Relaxed structures: Ga2Al3P2As3

Films of Ga2Al3P2As3 with (11-20) faces were cut to different thicknesses. Each has the bulk's composition, and bare surfaces. Indices refer to the conventional cell of the ordered crystal (R3m). The in-plane lattice was held at the bulk's, and all atoms relaxed.

The (11-20) surface of Ga2Al3P2As3 (R3m), 4.0 Å film, relaxed in PBEsol (VASP):
20
Lattice="16.2812 0 0 -0.9589 6.7763 0 0 0 14.9756" pbc="T T F"
As 15.173 1.086 6.216
As 1.78 3.848 6.191
As 4.639 6.677 6.202
P 8.452 2.616 6.383
P 11.314 5.234 6.408
Ga 13.046 0.492 7.223
Ga -0.326 3.168 7.196
Al 2.573 5.902 7.245
Al 6.407 1.937 7.273
Al 9.244 4.615 7.284
Al 9.723 1.227 7.691
Al 3.053 2.514 7.731
Al 5.928 5.325 7.703
Ga 12.566 3.88 7.753
Ga -0.806 6.556 7.78
P 11.793 1.846 8.568
P 7.973 6.004 8.593
As 2.26 0.459 8.785
As 5.118 3.289 8.774
As 14.693 4.475 8.76

The (11-20) surface of Ga2Al3P2As3 (R3m), 5.9 Å film, relaxed in PBEsol (VASP):
30
Lattice="16.2812 0 0 -0.9589 6.7763 0 0 0 16.9513" pbc="T T F"
As 15.274 0.964 6.22
As 1.929 3.697 6.221
As 4.873 6.427 6.229
P 8.68 2.395 6.371
P 11.449 5.081 6.36
Ga -0.372 3.225 6.839
Ga 12.987 0.498 6.9
Al 6.468 1.898 6.877
Al 9.247 4.587 6.93
Al 2.573 5.95 6.864
Ga 16.048 0.192 8.476
As 2.242 0.502 8.476
Al 9.436 1.524 8.476
P 11.81 1.818 8.476
Al 2.695 2.939 8.476
As 5.166 3.225 8.476
Ga 12.184 4.198 8.476
As 14.643 4.535 8.476
Al 5.66 5.652 8.476
P 8.042 5.923 8.476
Al 9.247 4.587 10.022
Ga 12.987 0.498 10.051
Al 6.468 1.898 10.074
Ga -0.372 3.225 10.112
Al 2.573 5.95 10.087
P 8.68 2.395 10.58
P 11.449 5.081 10.592
As 15.274 0.964 10.732
As 1.929 3.697 10.731
As 4.873 6.427 10.723

The (11-20) surface of Ga2Al3P2As3 (R3m), 7.9 Å film, relaxed in PBEsol (VASP):
40
Lattice="16.2812 0 0 -0.9589 6.7763 0 0 0 18.9269" pbc="T T F"
As 15.258 0.96 6.184
As 1.927 3.694 6.165
As 4.883 6.434 6.177
P 8.674 2.409 6.381
P 11.454 5.08 6.399
Ga -0.325 3.165 6.922
Ga 13.03 0.464 7.026
Al 6.5 1.85 6.987
Al 2.637 5.887 6.952
Al 9.292 4.549 7.08
Ga 16.145 0.096 8.321
Al 2.76 2.847 8.32
Al 5.719 5.58 8.328
Al 9.484 1.468 8.383
Ga 12.279 4.126 8.398
As 2.299 0.439 8.514
P 11.841 1.778 8.542
As 5.2 3.183 8.531
As 14.712 4.473 8.531
P 8.073 5.892 8.552
As 15.191 1.085 10.396
P 8.553 2.504 10.375
As 1.82 3.827 10.413
P 11.362 5.166 10.385
As 4.72 6.571 10.396
Ga 12.758 0.738 10.529
Al 9.005 4.856 10.543
Al 6.198 2.192 10.599
Ga 15.665 3.485 10.606
Al 2.28 6.235 10.607
Al 9.772 1.161 11.847
Ga 12.551 3.852 11.901
Al 6.02 5.238 11.94
Al 3.116 2.499 11.975
Ga -0.804 6.553 12.005
P 11.934 1.692 12.528
P 8.195 5.797 12.546
As 14.779 4.348 12.743
As 2.407 0.306 12.762
As 5.363 3.046 12.75
